Relaxed structures: W2MoReS8

In W2MoReS8, every Mo atom was replaced by V or Ta. Each began in the structure of W2MoReS8, and the atoms and the lattice relaxed within its symmetry.

W2MoReS8 (P-6m2), spin-polarized, unstable to distortion according to a learned potential, relaxed in LDA:
{"group": "P-6m2", "cell": {"a": 3.121, "c": 24.101}, "sites": [["Mo", "1f", "2/3", "1/3", 0.5], ["Re", "1e", "2/3", "1/3", 0], ["S", "2h", "1/3", "2/3", 0.0643], ["S", "2h", "1/3", "2/3", 0.4355], ["S", "2i", "2/3", "1/3", 0.1836], ["S", "2i", "2/3", "1/3", 0.3135], ["W", "2h", "1/3", "2/3", 0.2485]]}

W2TaReS8 (P-6m2), spin-polarized, unstable to distortion according to a learned potential, relaxed in LDA:
{"group": "P-6m2", "cell": {"a": 3.175, "c": 23.787}, "sites": [["Re", "1e", "2/3", "1/3", 0], ["S", "2h", "1/3", "2/3", 0.0629], ["S", "2h", "1/3", "2/3", 0.4334], ["S", "2i", "2/3", "1/3", 0.1829], ["S", "2i", "2/3", "1/3", 0.3128], ["Ta", "1f", "2/3", "1/3", 0.5], ["W", "2h", "1/3", "2/3", 0.2477]]}
